Relaxed structures: Fe5Co2Ni

One point defect at a time was put into Fe5Co2Ni: Ni-on-Fe antisite (next to 8 Fe); Ni vacancy. The perfect cell has 32 atoms. Its lattice was held, and the atoms relaxed.

A neutral Ni-on-Fe antisite (next to 8 Fe) in Fe5Co2Ni (I4/mmm), 32-atom cell, spin-polarized, relaxed in PBEsol:
{"group": "I4/mmm", "cell": {"a": 7.938, "c": 11.211}, "sites": [["Co", "8f", 0.25, 0.25, 0.25], ["Co", "8h", 0.2488, 0.2488, 0], ["Fe", "2b", 0, 0, 0.5], ["Fe", "4d", 0, 0.5, 0.25], ["Fe", "16n", 0, 0.25, 0.3753], ["Fe", "16n", 0, 0.2504, 0.1259], ["Ni", "2a", 0, 0, 0], ["Ni", "4c", 0, 0.5, 0], ["Ni", "4e", 0, 0, 0.25]]}

A neutral Ni vacancy in Fe5Co2Ni (I4/mmm), 32-atom cell, spin-polarized, relaxed in PBEsol:
{"group": "I4/mmm", "cell": {"a": 7.938, "c": 11.211}, "sites": [["Co", "8f", 0.25, 0.25, 0.25], ["Co", "8h", 0.2464, 0.2464, 0.5], ["Fe", "4c", 0, 0.5, 0], ["Fe", "4e", 0, 0, 0.2529], ["Fe", "16n", 0, 0.2403, 0.1199], ["Fe", "16n", 0, 0.2519, 0.3738], ["Ni", "2b", 0, 0, 0.5], ["Ni", "4d", 0, 0.5, 0.25]]}
